Crystal record: Ca2ScAg3 (P4/mmm)

The starting structure is a calculated one from the Alexandria database (agm005780421).

Our DFT code relaxed the cell in r2SCAN, with our DFT code's soft PAW datasets, plane waves to 500 eV, Gaussian smearing of 0.1 eV. A copy was also relaxed with the hybrid HSE06 (our DFT code).

Computing times, on virtual CPUs of a shared AMD EPYC server
Method | k-points | One run
r2SCAN (our DFT code) | 10×10×3 | 38 s on 1 CPU
r2SCAN+D3(BJ)+SOC (our DFT code) | 10×10×3 | 67 s on 1 CPU
mBEEF (VASP) | 10×10×3 | not given
HSE06 (our DFT code) | 8×8×3 | 44 s on 4 CPUs
HSEsol (our DFT code) | 8×8×3 | 34 s on 4 CPUs
One run is the wall time to compute the 6-atom cell from scratch, at fixed geometry with those k-points, plus any analysis of its bands, orbitals and charges, which differs between methods.

The plasma energy is the unscreened one, from the bands' slopes on the Fermi surface, which was sampled on a fine grid of its own, and not on the k-mesh. It is not the plasmon's energy, which is shifted by transitions between bands. Among metals that have been measured, Drude fits to optical data mostly come within 10% of such values for simple and noble metals. They are up to about 40% lower for transition metals and their compounds, and lower still for strongly correlated ones. The mean over directions is a root mean square. The resistivity is only the part that phonons cause in a perfect, ordered crystal, by the Boltzmann equation with harmonic phonons and no thermal expansion. In tests, half of 74 compounds measured 1.1 to 2 times r2SCAN's value, or 1.2 to 2.1 times PBEsol's, in part from their defects. A quarter measured more, carbides often several times as much, and a few about a third less than was computed. The mean over directions is the inverse of the mean conductivity, and is near a polycrystal's value. HSE06 tends to make a metal's bands too wide and its moments too large, so a GGA is often nearer to measurement.

data_Ca2ScAg3
_symmetry_space_group_name_H-M 'P4/mmm'
_symmetry_Int_Tables_number 123
_cell_length_a 3.55
_cell_length_b 3.55
_cell_length_c 11.013
_cell_angle_alpha 90
_cell_angle_beta 90
_cell_angle_gamma 90
loop_
_atom_site_label
_atom_site_fract_x
_atom_site_fract_y
_atom_site_fract_z
Ca1 0 0 0.3236
Sc1 0 0 0
Ag1 0.5 0.5 0.5
Ag2 0.5 0.5 0.1383

At 0 K, r2SCAN finds no imaginary vibration in a supercell of 192 atoms.

Method | Formation energy (eV/atom) | Volume per atom (Å³) | Resistivity from phonons at 300 K (mean over directions), in μΩ cm | Drude plasma energy (mean over directions), in eV
r2SCAN | −0.269 | 23.13 | 16.4 | 4.97
HSE06 | −0.252 | 23.96 | n/a | n/a

It has no band gap in r2SCAN. It has none in HSE06 or HSEsol either.